Relaxed structures: In3P2As

Films of In3P2As with (11-20) faces were cut to different thicknesses. Each has the bulk's composition, and bare surfaces. Indices refer to the conventional cell of the ordered crystal (P3m1). On the cubic axes of the simpler crystal in which P and As aren't told apart, (11-20) is of the type {110}. The in-plane lattice was held at the bulk's, and all atoms relaxed.

The (11-20) surface of In3P2As (P3m1), 10.5 Å film, relaxed in PBEsol:
30
Lattice="10.2983 0 0 0 7.2825 0 0 0 21.4091" pbc="T T F"
As 6.041 1.306 6.131
P 2.582 3.683 6.336
P 9.525 6.111 6.324
In 7.087 6.335 6.887
In 3.578 1.464 6.982
In 0.175 3.886 7.005
In 6.825 2.292 8.472
In 10.227 7.171 8.549
P 9.373 2.302 8.624
In 3.293 4.747 8.556
As 5.926 4.75 8.575
P 2.483 7.176 8.625
In 3.314 1.13 10.705
As 5.957 1.155 10.705
In 10.215 3.544 10.705
P 2.485 3.565 10.705
In 6.87 5.97 10.705
P 9.427 5.991 10.705
P 9.373 2.302 12.785
As 5.926 4.75 12.834
P 2.483 7.176 12.784
In 6.825 2.292 12.937
In 3.293 4.747 12.853
In 10.227 7.171 12.86
In 3.578 1.464 14.427
In 0.175 3.886 14.404
In 7.087 6.335 14.522
P 2.582 3.683 15.073
P 9.525 6.111 15.085
As 6.041 1.306 15.278
